Relaxed structures: Mg4ZnS5

In Mg4ZnS5, every S atom was replaced by O, Se or Te. Each began in the structure of Mg4ZnS5, and the atoms and the lattice relaxed within its symmetry.

Mg4ZnS5 (R3m), relaxed in r2SCAN+D4:
{"group": "R3m", "cell": {"a": 3.948, "c": 48.481}, "sites": [["Mg", "3a", 0, 0, 0.0006], ["Mg", "3a", 0, 0, 0.4017], ["Mg", "3a", 0, 0, 0.5996], ["Mg", "3a", 0, 0, 0.8028], ["S", "3a", 0, 0, 0.153], ["S", "3a", 0, 0, 0.3513], ["S", "3a", 0, 0, 0.5492], ["S", "3a", 0, 0, 0.7524], ["S", "3a", 0, 0, 0.9502], ["Zn", "3a", 0, 0, 0.201]]}

Mg4ZnO5 (R3m), relaxed in PBEsol:
{"group": "R3m", "cell": {"a": 3.234, "c": 39.467}, "sites": [["Mg", "3a", 0, 0, 0.1982], ["Mg", "3a", 0, 0, 0.399], ["Mg", "3a", 0, 0, 0.5985], ["Mg", "3a", 0, 0, 0.9988], ["O", "3a", 0, 0, 0.049], ["O", "3a", 0, 0, 0.2484], ["O", "3a", 0, 0, 0.4491], ["O", "3a", 0, 0, 0.6487], ["O", "3a", 0, 0, 0.8492], ["Zn", "3a", 0, 0, 0.7994]]}

Mg4ZnO5 (R3m), relaxed in r2SCAN:
{"group": "R3m", "cell": {"a": 3.227, "c": 39.428}, "sites": [["Mg", "3a", 0, 0, 0.0013], ["Mg", "3a", 0, 0, 0.4014], ["Mg", "3a", 0, 0, 0.6012], ["Mg", "3a", 0, 0, 0.8016], ["O", "3a", 0, 0, 0.1507], ["O", "3a", 0, 0, 0.3513], ["O", "3a", 0, 0, 0.5512], ["O", "3a", 0, 0, 0.7514], ["O", "3a", 0, 0, 0.9511], ["Zn", "3a", 0, 0, 0.2006]]}

Mg4ZnO5 (R3m), relaxed in r2SCAN+D4:
{"group": "R3m", "cell": {"a": 3.22, "c": 39.331}, "sites": [["Mg", "3a", 0, 0, 0.0013], ["Mg", "3a", 0, 0, 0.4014], ["Mg", "3a", 0, 0, 0.6012], ["Mg", "3a", 0, 0, 0.8016], ["O", "3a", 0, 0, 0.1507], ["O", "3a", 0, 0, 0.3513], ["O", "3a", 0, 0, 0.5512], ["O", "3a", 0, 0, 0.7515], ["O", "3a", 0, 0, 0.9511], ["Zn", "3a", 0, 0, 0.2006]]}

Mg4ZnSe5 (R3m), relaxed in r2SCAN+D4:
{"group": "R3m", "cell": {"a": 4.147, "c": 50.948}, "sites": [["Mg", "3a", 0, 0, 0.1973], ["Mg", "3a", 0, 0, 0.4004], ["Mg", "3a", 0, 0, 0.5984], ["Mg", "3a", 0, 0, 0.9994], ["Se", "3a", 0, 0, 0.0497], ["Se", "3a", 0, 0, 0.2476], ["Se", "3a", 0, 0, 0.4508], ["Se", "3a", 0, 0, 0.6487], ["Se", "3a", 0, 0, 0.847], ["Zn", "3a", 0, 0, 0.7989]]}

Mg4ZnTe5 (R3m), relaxed in r2SCAN+D4:
{"group": "R3m", "cell": {"a": 4.497, "c": 55.382}, "sites": [["Mg", "3a", 0, 0, 0.1972], ["Mg", "3a", 0, 0, 0.4006], ["Mg", "3a", 0, 0, 0.5984], ["Mg", "3a", 0, 0, 0.9995], ["Te", "3a", 0, 0, 0.0498], ["Te", "3a", 0, 0, 0.2475], ["Te", "3a", 0, 0, 0.451], ["Te", "3a", 0, 0, 0.6487], ["Te", "3a", 0, 0, 0.8466], ["Zn", "3a", 0, 0, 0.7988]]}

Mg4ZnSe5 (R3m), held on the lattice of Mg4ZnS5, relaxed in HSE06:
{"group": "R3m", "cell": {"a": 3.968, "c": 48.693}, "sites": [["Mg", "3a", 0, 0, 0.1976], ["Mg", "3a", 0, 0, 0.4002], ["Mg", "3a", 0, 0, 0.5985], ["Mg", "3a", 0, 0, 0.9994], ["Se", "3a", 0, 0, 0.0496], ["Se", "3a", 0, 0, 0.2478], ["Se", "3a", 0, 0, 0.4506], ["Se", "3a", 0, 0, 0.6487], ["Se", "3a", 0, 0, 0.8472], ["Zn", "3a", 0, 0, 0.7985]]}

Mg4ZnSe5 (R3m), held on the lattice of Mg4ZnS5, relaxed in PBEsol:
{"group": "R3m", "cell": {"a": 3.949, "c": 48.556}, "sites": [["Mg", "3a", 0, 0, 0.1974], ["Mg", "3a", 0, 0, 0.4006], ["Mg", "3a", 0, 0, 0.5985], ["Mg", "3a", 0, 0, 0.9996], ["Se", "3a", 0, 0, 0.0498], ["Se", "3a", 0, 0, 0.2476], ["Se", "3a", 0, 0, 0.451], ["Se", "3a", 0, 0, 0.6487], ["Se", "3a", 0, 0, 0.8467], ["Zn", "3a", 0, 0, 0.7984]]}

Mg4ZnSe5 (R3m), held on the lattice of Mg4ZnS5, relaxed in r2SCAN:
{"group": "R3m", "cell": {"a": 3.962, "c": 48.64}, "sites": [["Mg", "3a", 0, 0, 0.1975], ["Mg", "3a", 0, 0, 0.4004], ["Mg", "3a", 0, 0, 0.5985], ["Mg", "3a", 0, 0, 0.9995], ["Se", "3a", 0, 0, 0.0497], ["Se", "3a", 0, 0, 0.2477], ["Se", "3a", 0, 0, 0.4507], ["Se", "3a", 0, 0, 0.6487], ["Se", "3a", 0, 0, 0.847], ["Zn", "3a", 0, 0, 0.7985]]}

Mg4ZnSe5 (R3m), held on the lattice of Mg4ZnS5, relaxed in r2SCAN+D4:
{"group": "R3m", "cell": {"a": 3.949, "c": 48.48}, "sites": [["Mg", "3a", 0, 0, 0.0005], ["Mg", "3a", 0, 0, 0.4015], ["Mg", "3a", 0, 0, 0.5996], ["Mg", "3a", 0, 0, 0.8025], ["Se", "3a", 0, 0, 0.153], ["Se", "3a", 0, 0, 0.3513], ["Se", "3a", 0, 0, 0.5493], ["Se", "3a", 0, 0, 0.7523], ["Se", "3a", 0, 0, 0.9503], ["Zn", "3a", 0, 0, 0.2015]]}
